Relaxed structures: Y2Ru3Ni

Biaxial strain was applied to Y2Ru3Ni in the (11-20) plane. Positive strain is tensile. Indices refer to the conventional cell of the ordered crystal (R-3m). On the cubic axes of the simpler crystal in which Ni and Ru aren't told apart, (11-20) is of the type {110}. The atoms and the rest of the lattice relaxed, so that the only stress is the imposed one.

Y2Ru3Ni (R-3m), +1% biaxial strain in the (11-20) plane, relaxed in PBEsol (GPAW):
{"group": "C2/m", "cell": {"a": 9.064, "b": 5.126, "c": 5.273, "beta": 124.96}, "sites": [["Ni", "2d", 0, 0.5, 0.5], ["Ru", "2b", 0, 0.5, 0], ["Ru", "4e", 0.25, 0.25, 0], ["Y", "4i", 0.1225, 0, 0.3692]]}

Y2Ru3Ni (R-3m), +2% biaxial strain in the (11-20) plane, relaxed in PBEsol (GPAW):
{"group": "C2/m", "cell": {"a": 9.154, "b": 5.072, "c": 5.326, "beta": 124.96}, "sites": [["Ni", "2d", 0, 0.5, 0.5], ["Ru", "2b", 0, 0.5, 0], ["Ru", "4e", 0.25, 0.25, 0], ["Y", "4i", 0.1215, 0, 0.3681]]}

Y2Ru3Ni (R-3m), +3% biaxial strain in the (11-20) plane, relaxed in PBEsol (GPAW):
{"group": "C2/m", "cell": {"a": 9.244, "b": 5.02, "c": 5.378, "beta": 124.96}, "sites": [["Ni", "2d", 0, 0.5, 0.5], ["Ru", "2b", 0, 0.5, 0], ["Ru", "4e", 0.25, 0.25, 0], ["Y", "4i", 0.1206, 0, 0.367]]}

Y2Ru3Ni (R-3m), +3% biaxial strain in the (11-20) plane, other dimensions held, relaxed in PBEsol (GPAW):
{"group": "C2/m", "cell": {"a": 9.244, "b": 5.181, "c": 5.378, "beta": 124.96}, "sites": [["Ni", "2d", 0, 0.5, 0.5], ["Ru", "2b", 0, 0.5, 0], ["Ru", "4e", 0.25, 0.25, 0], ["Y", "4i", 0.1214, 0, 0.3674]]}
